Relaxed structures: BaSeTe

The amount of Cl in BaSeTe was varied, by putting it in place of one Te atom in cells of 24 and 12 atoms. In each cell the atoms and the lattice relaxed.

Cl substituting for Te in BaSeTe (Cc), 12.5% Cl, relaxed in PBEsol (VASP):
24
Lattice="-0.1727 10.0717 0.0413 5.5826 -0.0634 8.3488 4.5908 -5.1431 -8.3702" pbc="T T T"
Ba 3.443 -0.653 -6.337
Ba 3.307 4.352 -6.214
Se 5.938 -4.467 -4.382
Se 5.896 0.524 -4.395
Te 3.604 -3.134 -3.936
Te 3.616 1.803 -3.865
Ba 6.173 3.168 -2.152
Ba 6.158 -1.998 -2.057
Ba 1.037 5.563 -1.992
Se 8.728 -3.277 -0.311
Se 3.683 -0.608 -0.279
Se 8.719 1.897 -0.318
Se 3.593 4.35 -0.222
Te 6.45 0.586 0.23
Te 1.341 2.959 0.239
Te 6.289 5.513 0.356
Te 1.285 8.122 0.352
Ba 3.845 1.751 2.139
Ba 3.878 7.006 2.227
Se 6.718 -2.116 3.928
Se 6.352 2.946 3.952
Cl 3.901 9.415 4.318
Te 4.131 4.336 4.424
Ba 6.513 0.337 6.145

Cl substituting for Te in BaSeTe (Cc), 25% Cl, relaxed in PBEsol (VASP):
12
Lattice="4.9638 -2.5245 -0.151 0.2885 2.5206 8.3409 -4.9468 -7.5396 0.1319" pbc="T T T"
Te 1.259 -6.93 0.132
Te 1.268 -1.905 0.254
Ba 3.848 -3.104 2.036
Ba -1.185 -5.682 2.116
Se 1.393 -4.416 3.889
Se -3.558 -6.905 4.147
Cl -1.075 -8.163 4.203
Te -1.074 -3.15 4.536
Ba 1.596 -1.824 6.178
Ba -3.651 -4.464 6.322
Se -1 -5.637 8.102
Se -0.936 -0.621 8.147
